Relaxed structures: Sc3GeSe2

In Sc3GeSe2, every Sc atom was replaced by Ga or Lu. Each began in the structure of Sc3GeSe2, and the atoms and the lattice relaxed within its symmetry.

Sc3GeSe2 (Immm), relaxed in PBEsol (our DFT code):
{"group": "Immm", "cell": {"a": 3.83, "b": 5.404, "c": 11.533}, "sites": [["Ge", "2d", 0, 0.5, 0], ["Sc", "2a", 0, 0, 0], ["Sc", "4i", 0, 0, 0.3402], ["Se", "4j", 0, 0.5, 0.3315]]}

Sc3GeSe2 (Immm), relaxed in r2SCAN-L (VASP):
{"group": "Immm", "cell": {"a": 3.875, "b": 5.461, "c": 11.686}, "sites": [["Ge", "2d", 0, 0.5, 0], ["Sc", "2a", 0, 0, 0], ["Sc", "4i", 0, 0, 0.3427], ["Se", "4j", 0, 0.5, 0.3309]]}

Sc3GeSe2 (Immm), relaxed in optB88-vdW (CP2K):
{"group": "Immm", "cell": {"a": 3.888, "b": 5.483, "c": 11.725}, "sites": [["Ge", "2d", 0, 0.5, 0], ["Sc", "2a", 0, 0, 0], ["Sc", "4i", 0, 0, 0.3416], ["Se", "4j", 0, 0.5, 0.3314]]}

Ga3GeSe2 (Immm), unstable to distortion according to a learned potential, relaxed in r2SCAN (our DFT code):
{"group": "Immm", "cell": {"a": 3.709, "b": 5.421, "c": 11.897}, "sites": [["Ga", "2a", 0, 0, 0], ["Ga", "4i", 0, 0, 0.3362], ["Ge", "2d", 0, 0.5, 0], ["Se", "4j", 0, 0.5, 0.324]]}

Ga3GeSe2 (Immm), unstable to distortion according to a learned potential, relaxed in r2SCAN-L (VASP):
{"group": "Immm", "cell": {"a": 3.722, "b": 5.453, "c": 11.963}, "sites": [["Ga", "2a", 0, 0, 0], ["Ga", "4i", 0, 0, 0.3362], ["Ge", "2d", 0, 0.5, 0], ["Se", "4j", 0, 0.5, 0.3228]]}

Ga3GeSe2 (Immm), unstable to distortion according to a learned potential, relaxed in HSE06 (our DFT code):
{"group": "Immm", "cell": {"a": 3.718, "b": 5.417, "c": 11.898}, "sites": [["Ga", "2a", 0, 0, 0], ["Ga", "4i", 0, 0, 0.3367], ["Ge", "2d", 0, 0.5, 0], ["Se", "4j", 0, 0.5, 0.323]]}

Lu3GeSe2 (Immm), relaxed in r2SCAN (our DFT code):
{"group": "Immm", "cell": {"a": 4.021, "b": 5.642, "c": 12.068}, "sites": [["Ge", "2d", 0, 0.5, 0], ["Lu", "2a", 0, 0, 0], ["Lu", "4i", 0, 0, 0.3435], ["Se", "4j", 0, 0.5, 0.3304]]}

Lu3GeSe2 (Immm), relaxed in r2SCAN-L (VASP):
{"group": "Immm", "cell": {"a": 4.024, "b": 5.649, "c": 12.084}, "sites": [["Ge", "2d", 0, 0.5, 0], ["Lu", "2a", 0, 0, 0], ["Lu", "4i", 0, 0, 0.3439], ["Se", "4j", 0, 0.5, 0.3302]]}

Lu3GeSe2 (Immm), relaxed in HSE06 (our DFT code):
{"group": "Immm", "cell": {"a": 4.043, "b": 5.657, "c": 12.112}, "sites": [["Ge", "2d", 0, 0.5, 0], ["Lu", "2a", 0, 0, 0], ["Lu", "4i", 0, 0, 0.343], ["Se", "4j", 0, 0.5, 0.3304]]}

Lu3GeSe2 (Immm), relaxed in optB88-vdW (CP2K):
{"group": "Immm", "cell": {"a": 4.038, "b": 5.669, "c": 12.086}, "sites": [["Ge", "2d", 0, 0.5, 0], ["Lu", "2a", 0, 0, 0], ["Lu", "4i", 0, 0, 0.3428], ["Se", "4j", 0, 0.5, 0.3306]]}

Lu3GeSe2 (Immm), held on the lattice of Sc3GeSe2, relaxed in PBEsol (our DFT code):
{"group": "Immm", "cell": {"a": 3.83, "b": 5.404, "c": 11.533}, "sites": [["Ge", "2d", 0, 0.5, 0], ["Lu", "2a", 0, 0, 0], ["Lu", "4i", 0, 0, 0.3385], ["Se", "4j", 0, 0.5, 0.3314]]}

Lu3GeSe2 (Immm), held on the lattice of Sc3GeSe2, relaxed in r2SCAN (our DFT code):
{"group": "Immm", "cell": {"a": 3.877, "b": 5.465, "c": 11.699}, "sites": [["Ge", "2d", 0, 0.5, 0], ["Lu", "2a", 0, 0, 0], ["Lu", "4i", 0, 0, 0.3406], ["Se", "4j", 0, 0.5, 0.3308]]}

Lu3GeSe2 (Immm), held on the lattice of Sc3GeSe2, relaxed in r2SCAN-L (VASP):
{"group": "Immm", "cell": {"a": 3.875, "b": 5.461, "c": 11.686}, "sites": [["Ge", "2d", 0, 0.5, 0], ["Lu", "2a", 0, 0, 0], ["Lu", "4i", 0, 0, 0.3408], ["Se", "4j", 0, 0.5, 0.3306]]}

Lu3GeSe2 (Immm), held on the lattice of Sc3GeSe2, relaxed in HSE06 (our DFT code):
{"group": "Immm", "cell": {"a": 3.874, "b": 5.444, "c": 11.667}, "sites": [["Ge", "2d", 0, 0.5, 0], ["Lu", "2a", 0, 0, 0], ["Lu", "4i", 0, 0, 0.3398], ["Se", "4j", 0, 0.5, 0.331]]}
